Relaxed structures: Li2InGaSe2Te2

The Li and In atoms of Li2InGaSe2Te2 were arranged in different patterns on the sites that they share. All patterns used one cell of 16 atoms with 6 of these sites, and the atoms and the lattice relaxed.

Li2InGaSe2Te2 (C2), relaxed in HSE06 (VASP):
{"group": "C2", "cell": {"a": 8.731, "b": 11.749, "c": 6.077, "beta": 134.07}, "sites": [["Ga", "2b", 0, 0.7355, 0.5], ["In", "2a", 0, 0.4941, 0], ["Li", "2a", 0, 0.0118, 0], ["Li", "2b", 0, 0.2206, 0.5], ["Se", "4c", 0.2297, 0.6207, 0.494], ["Te", "4c", 0.2359, 0.8604, 0.9955]]}

Li2InGaSe2Te2 (Fmm2), relaxed in HSE06 (VASP):
{"group": "Fmm2", "cell": {"a": 8.247, "b": 8.606, "c": 12.505}, "sites": [["Ga", "4a", 0, 0, 0.2332], ["In", "4a", 0, 0, 0.737], ["Li", "8b", 0.25, 0.25, 0.0077], ["Se", "8d", 0.2372, 0, 0.1153], ["Te", "8c", 0, 0.236, 0.3648]]}

Li2InGaSe2Te2 (Fmm2), relaxed in PBEsol (VASP):
{"group": "Fmm2", "cell": {"a": 8.206, "b": 8.589, "c": 12.347}, "sites": [["Ga", "4a", 0, 0, 0.2331], ["In", "4a", 0, 0, 0.737], ["Li", "8b", 0.25, 0.25, 0.0084], ["Se", "8d", 0.2369, 0, 0.1131], ["Te", "8c", 0, 0.2356, 0.3664]]}

Li2InGaSe2Te2 (Fmm2), relaxed in r2SCAN (VASP):
{"group": "Fmm2", "cell": {"a": 8.262, "b": 8.615, "c": 12.48}, "sites": [["Ga", "4a", 0, 0, 0.2332], ["In", "4a", 0, 0, 0.7368], ["Li", "8b", 0.25, 0.25, 0.008], ["Se", "8d", 0.2365, 0, 0.1148], ["Te", "8c", 0, 0.2356, 0.3652]]}

Li2InGaSe2Te2 (Aem2), relaxed in PBEsol (VASP):
{"group": "Aem2", "cell": {"a": 8.688, "b": 8.729, "c": 11.668}, "sites": [["Ga", "4c", 0.2471, 0.25, 0.241], ["In", "4b", 0.5, 0, 0.0083], ["Li", "4a", 0, 0, 0.0006], ["Li", "4c", 0.2183, 0.25, 0.7203], ["Se", "8d", 0.2486, 0.0162, 0.1251], ["Te", "4c", 0.0142, 0.25, 0.3698], ["Te", "4c", 0.4865, 0.25, 0.8558]]}

Li2InGaSe2Te2 (Aem2), relaxed in r2SCAN (VASP):
{"group": "Aem2", "cell": {"a": 8.765, "b": 8.776, "c": 11.772}, "sites": [["Ga", "4c", 0.2459, 0.25, 0.2408], ["In", "4b", 0.5, 0, 0.0093], ["Li", "4a", 0, 0, 0.4999], ["Li", "4c", 0.2204, 0.25, 0.7207], ["Se", "8d", 0.2499, 0.0175, 0.1249], ["Te", "4c", 0.0144, 0.25, 0.3679], ["Te", "4c", 0.4904, 0.25, 0.8576]]}

Li2InGaSe2Te2 (P1), relaxed in r2SCAN (VASP):
16
Lattice="4.2655 -6.054 0.0591 4.2503 6.0427 0.0635 -0.2193 0.0036 8.6884" pbc="T T T"
Li 4.366 -0.121 0.067
Li 8.417 -0.032 0.171
Te 2.163 1.572 0.217
Li 2.249 -2.693 2.089
Ga 6.249 -2.714 2.223
Se 4.364 -1.352 2.234
Se 4.11 4.547 2.261
Te 2.107 1.591 4.28
Li 4.22 -0.226 4.403
In 8.254 0.017 4.423
Te 6.106 1.734 4.384
Ga 2.079 -3.02 6.58
Se 3.962 -1.428 6.571
Se 4.191 4.58 6.574
In 6.137 -2.89 6.7
Te 6.133 1.665 8.745
